Relaxed structures: Ga4AlSb3As2

In Ga4AlSb3As2, every Ga atom was replaced by B or In. Each began in the structure of Ga4AlSb3As2, and the atoms and the lattice relaxed within its symmetry.

Ga4AlSb3As2 (Imm2), relaxed in HSEsol:
{"group": "Imm2", "cell": {"a": 4.18, "b": 20.95, "c": 5.888}, "sites": [["Al", "2a", 0, 0, 0.9868], ["As", "4d", 0, 0.2967, 0.7512], ["Ga", "4d", 0, 0.2067, 0.0187], ["Ga", "4d", 0, 0.393, 0.9862], ["Sb", "2b", 0, 0.5, 0.752], ["Sb", "4d", 0, 0.1065, 0.7495]]}

Ga4AlSb3As2 (Imm2), relaxed in HSE06:
{"group": "Imm2", "cell": {"a": 4.223, "b": 21.138, "c": 5.941}, "sites": [["Al", "2a", 0, 0, 0.9875], ["As", "4d", 0, 0.2967, 0.7515], ["Ga", "4d", 0, 0.2064, 0.0184], ["Ga", "4d", 0, 0.3932, 0.9865], ["Sb", "2b", 0, 0.5, 0.7505], ["Sb", "4d", 0, 0.106, 0.7496]]}

B4AlSb3As2 (Imm2), relaxed in PBEsol:
{"group": "Imm2", "cell": {"a": 3.576, "b": 19.201, "c": 5.137}, "sites": [["Al", "2a", 0, 0, 0.0354], ["As", "4d", 0, 0.2951, 0.2551], ["B", "4d", 0, 0.2127, 0.9845], ["B", "4d", 0, 0.3835, 0.0219], ["Sb", "2b", 0, 0.5, 0.1703], ["Sb", "4d", 0, 0.1208, 0.2606]]}

B4AlSb3As2 (Imm2), relaxed in HSE06:
{"group": "Imm2", "cell": {"a": 3.657, "b": 18.863, "c": 5.188}, "sites": [["Al", "2a", 0, 0, 0.9777], ["As", "4d", 0, 0.296, 0.7455], ["B", "4d", 0, 0.212, 0.0155], ["B", "4d", 0, 0.3856, 0.9831], ["Sb", "2b", 0, 0.5, 0.813], ["Sb", "4d", 0, 0.1193, 0.7356]]}

In4AlSb3As2 (Imm2), relaxed in r2SCAN:
{"group": "Imm2", "cell": {"a": 4.458, "b": 22.266, "c": 6.294}, "sites": [["Al", "2a", 0, 0, 0.9871], ["As", "4d", 0, 0.297, 0.7564], ["In", "4d", 0, 0.2039, 0.02], ["In", "4d", 0, 0.3966, 0.9863], ["Sb", "2b", 0, 0.5, 0.7237], ["Sb", "4d", 0, 0.1004, 0.7569]]}

In4AlSb3As2 (Imm2), relaxed in PBEsol:
{"group": "Imm2", "cell": {"a": 4.44, "b": 22.176, "c": 6.264}, "sites": [["Al", "2a", 0, 0, 0.013], ["As", "4d", 0, 0.297, 0.2439], ["In", "4d", 0, 0.2039, 0.9799], ["In", "4d", 0, 0.3966, 0.0137], ["Sb", "2b", 0, 0.5, 0.2756], ["Sb", "4d", 0, 0.1006, 0.2432]]}

In4AlSb3As2 (Imm2), relaxed in HSEsol:
{"group": "Imm2", "cell": {"a": 4.408, "b": 22.033, "c": 6.229}, "sites": [["Al", "2a", 0, 0, 0.9872], ["As", "4d", 0, 0.297, 0.756], ["In", "4d", 0, 0.2039, 0.0197], ["In", "4d", 0, 0.3966, 0.9864], ["Sb", "2b", 0, 0.5, 0.7254], ["Sb", "4d", 0, 0.1007, 0.7566]]}

In4AlSb3As2 (Imm2), relaxed in HSE06:
{"group": "Imm2", "cell": {"a": 4.453, "b": 22.247, "c": 6.29}, "sites": [["Al", "2a", 0, 0, 0.9874], ["As", "4d", 0, 0.2971, 0.7563], ["In", "4d", 0, 0.2038, 0.0195], ["In", "4d", 0, 0.3968, 0.9866], ["Sb", "2b", 0, 0.5, 0.724], ["Sb", "4d", 0, 0.1003, 0.7568]]}

In4AlSb3As2 (Imm2), held on the lattice of Ga4AlSb3As2, relaxed in r2SCAN:
{"group": "Imm2", "cell": {"a": 4.22, "b": 21.12, "c": 5.931}, "sites": [["Al", "2a", 0, 0, 0.9849], ["As", "4d", 0, 0.2963, 0.7566], ["In", "4d", 0, 0.2037, 0.0233], ["In", "4d", 0, 0.3968, 0.9838], ["Sb", "2b", 0, 0.5, 0.7216], ["Sb", "4d", 0, 0.1008, 0.7581]]}

In4AlSb3As2 (Imm2), held on the lattice of Ga4AlSb3As2, relaxed in PBEsol:
{"group": "Imm2", "cell": {"a": 4.209, "b": 21.065, "c": 5.913}, "sites": [["Al", "2a", 0, 0, 0.016], ["As", "4d", 0, 0.2963, 0.2432], ["In", "4d", 0, 0.2038, 0.9762], ["In", "4d", 0, 0.3969, 0.0163], ["Sb", "2b", 0, 0.5, 0.2785], ["Sb", "4d", 0, 0.1012, 0.2421]]}

In4AlSb3As2 (Imm2), held on the lattice of Ga4AlSb3As2, relaxed in HSE06:
{"group": "Imm2", "cell": {"a": 4.223, "b": 21.138, "c": 5.941}, "sites": [["Al", "2a", 0, 0, 0.9852], ["As", "4d", 0, 0.2964, 0.7566], ["In", "4d", 0, 0.2036, 0.0227], ["In", "4d", 0, 0.3969, 0.9841], ["Sb", "2b", 0, 0.5, 0.722], ["Sb", "4d", 0, 0.1007, 0.7579]]}
